Relaxed structures: InAlSb2

Biaxial strain was applied to InAlSb2 in the (001) plane. Positive strain is tensile. The atoms and the rest of the lattice relaxed, so that the only stress is the imposed one.

InAlSb2 (P-4m2), relaxed in PBEsol (VASP):
{"group": "P-4m2", "cell": {"a": 4.487, "c": 6.323}, "sites": [["Al", "1c", 0.5, 0.5, 0.5], ["In", "1a", 0, 0, 0], ["Sb", "2g", 0, 0.5, 0.2662]]}

InAlSb2 (P-4m2), relaxed in r2SCAN+D4 (VASP):
{"group": "P-4m2", "cell": {"a": 4.484, "c": 6.339}, "sites": [["Al", "1c", 0.5, 0.5, 0.5], ["In", "1a", 0, 0, 0], ["Sb", "2g", 0, 0.5, 0.2669]]}

InAlSb2 (P-4m2), -0.75% biaxial strain in the (001) plane, relaxed in PBEsol (VASP):
{"group": "P-4m2", "cell": {"a": 4.453, "c": 6.374}, "sites": [["Al", "1c", 0.5, 0.5, 0.5], ["In", "1a", 0, 0, 0], ["Sb", "2g", 0, 0.5, 0.266]]}

InAlSb2 (P-4m2), -0.75% biaxial strain in the (001) plane, relaxed in LDA (SIESTA):
{"group": "P-4m2", "cell": {"a": 4.425, "c": 6.335}, "sites": [["Al", "1c", 0.5, 0.5, 0.5], ["In", "1a", 0, 0, 0], ["Sb", "2g", 0, 0.5, 0.2659]]}

InAlSb2 (P-4m2), -1.5% biaxial strain in the (001) plane, relaxed in PBEsol (VASP):
{"group": "P-4m2", "cell": {"a": 4.42, "c": 6.423}, "sites": [["Al", "1c", 0.5, 0.5, 0.5], ["In", "1a", 0, 0, 0], ["Sb", "2g", 0, 0.5, 0.2659]]}

InAlSb2 (P-4m2), -1.5% biaxial strain in the (001) plane, relaxed in LDA (SIESTA):
{"group": "P-4m2", "cell": {"a": 4.392, "c": 6.385}, "sites": [["Al", "1c", 0.5, 0.5, 0.5], ["In", "1a", 0, 0, 0], ["Sb", "2g", 0, 0.5, 0.2658]]}

InAlSb2 (P-4m2), -2.25% biaxial strain in the (001) plane, relaxed in PBEsol (VASP):
{"group": "P-4m2", "cell": {"a": 4.386, "c": 6.473}, "sites": [["Al", "1c", 0.5, 0.5, 0.5], ["In", "1a", 0, 0, 0], ["Sb", "2g", 0, 0.5, 0.2657]]}

InAlSb2 (P-4m2), -2.25% biaxial strain in the (001) plane, relaxed in r2SCAN+D4 (VASP):
{"group": "P-4m2", "cell": {"a": 4.384, "c": 6.484}, "sites": [["Al", "1c", 0.5, 0.5, 0.5], ["In", "1a", 0, 0, 0], ["Sb", "2g", 0, 0.5, 0.2665]]}

InAlSb2 (P-4m2), -2.25% biaxial strain in the (001) plane, relaxed in LDA (SIESTA):
{"group": "P-4m2", "cell": {"a": 4.358, "c": 6.434}, "sites": [["Al", "1c", 0.5, 0.5, 0.5], ["In", "1a", 0, 0, 0], ["Sb", "2g", 0, 0.5, 0.2657]]}

InAlSb2 (P-4m2), -2.25% biaxial strain in the (001) plane, other dimensions held, relaxed in PBEsol (VASP):
{"group": "P-4m2", "cell": {"a": 4.386, "c": 6.323}, "sites": [["Al", "1c", 0.5, 0.5, 0.5], ["In", "1a", 0, 0, 0], ["Sb", "2g", 0, 0.5, 0.2662]]}

InAlSb2 (P-4m2), -2.25% biaxial strain in the (001) plane, other dimensions held, relaxed in LDA (SIESTA):
{"group": "P-4m2", "cell": {"a": 4.358, "c": 6.286}, "sites": [["Al", "1c", 0.5, 0.5, 0.5], ["In", "1a", 0, 0, 0], ["Sb", "2g", 0, 0.5, 0.2663]]}
